Magnetic moments of Eu5CuPb3 (P63/mcm)

The starting structure is that of Ce5CuPb3 (Cmcm), with Ce replaced by Eu.

VASP relaxed the atoms and the lattice in PBE+U, with PBE PAW potentials (Cu, Eu, Pb_d), a 520 eV cutoff, Gaussian smearing of 0.1 eV, U = 6 eV on Eu f and 3×3×4 k-points along the computed cell's own vectors. The spins are collinear and spin–orbit coupling is left out, so no moment has an orbital part. An atom's moment is the part within a sphere round it, so the atoms' moments needn't add up to the cell's. In a test, a search of spin orders like the one below ended with antiparallel spins for three in four known antiferromagnets, and with parallel ones for seven in eight ferromagnets.

Computing times, on virtual CPUs of a shared Intel Xeon server
Method | k-points | Work | Runs | Total CPU time
PBE+U (VASP) | 3×3×4 | 1 cell of 18 atoms, relaxed | 6 | 76 h
A total includes any relaxation, mostly from another method's geometry, and further runs for band edges, spin states, other properties or references, whose cells and meshes can differ.

A machine-learned potential finds that the relaxed structure, once disturbed, distorts and gains about 9 meV per atom or more. The PBE+U formation energy is against the pure elements, each relaxed by the same method, and has no fitted corrections. In a test on known compounds, such values lay typically 0.05 eV per atom from measured enthalpies, and over 0.18 in one case of ten. It doesn't show whether the crystal is stable against other compounds.

The crystal is hexagonal (P63/mcm). Its 18-atom cell in fractional coordinates:
a, b, c = 10.056, 10.056, 7.038 Å; α, β, γ = 90°, 90°, 60°
Cu 0 0 0
Cu 0 0 0.5
Eu 0.2534 0.7466 0.75
Eu 0 0.2534 0.75
Eu 0.7466 0 0.75
Eu 0.7466 0.2534 0.25
Eu 0 0.7466 0.25
Eu 0.2534 0 0.25
Eu 0.6667 0.6667 0
Eu 0.3333 0.3333 0
Eu 0.3333 0.3333 0.5
Eu 0.6667 0.6667 0.5
Pb 0.5936 0.4064 0.75
Pb 0 0.5936 0.75
Pb 0.4064 0 0.75
Pb 0.4064 0.5936 0.25
Pb 0 0.4064 0.25
Pb 0.5936 0 0.25

Spin moments in μB, in the same order of atoms:
PBE+U: −0.01 −0.01 6.76 6.76 6.76 6.76 6.76 6.76 6.75 6.75 6.75 6.75 0.00 0.00 0.00 0.00 0.00 0.00

Property | Method and value
Net spin moment of the 18-atom cell | PBE+U gives 72.04 μB
Formation energy | PBE+U gives −0.403 eV/atom
Volume | PBE+U gives 34.24 Å³ per atom

In PBE+U the state given has parallel spins, and no gap or one of under 0.1 eV. Its spins started with sizes of 7 μB on Eu. The crystal was first relaxed from a start with parallel spins, and two other patterns of signs were then tried at that geometry. The first state is the one given. The nearest other had antiparallel spins that don't cancel, with a net moment of 57.34 μB for this cell, and lay within 1 meV per atom of Eu of it, above or below. So small a difference leaves the true order open. The relaxation kept the symmetry of the atoms and their starting spins. Any distortions of under 0.02 Å were then averaged out. The crystal started in the space group Cmcm and ended in P63/mcm.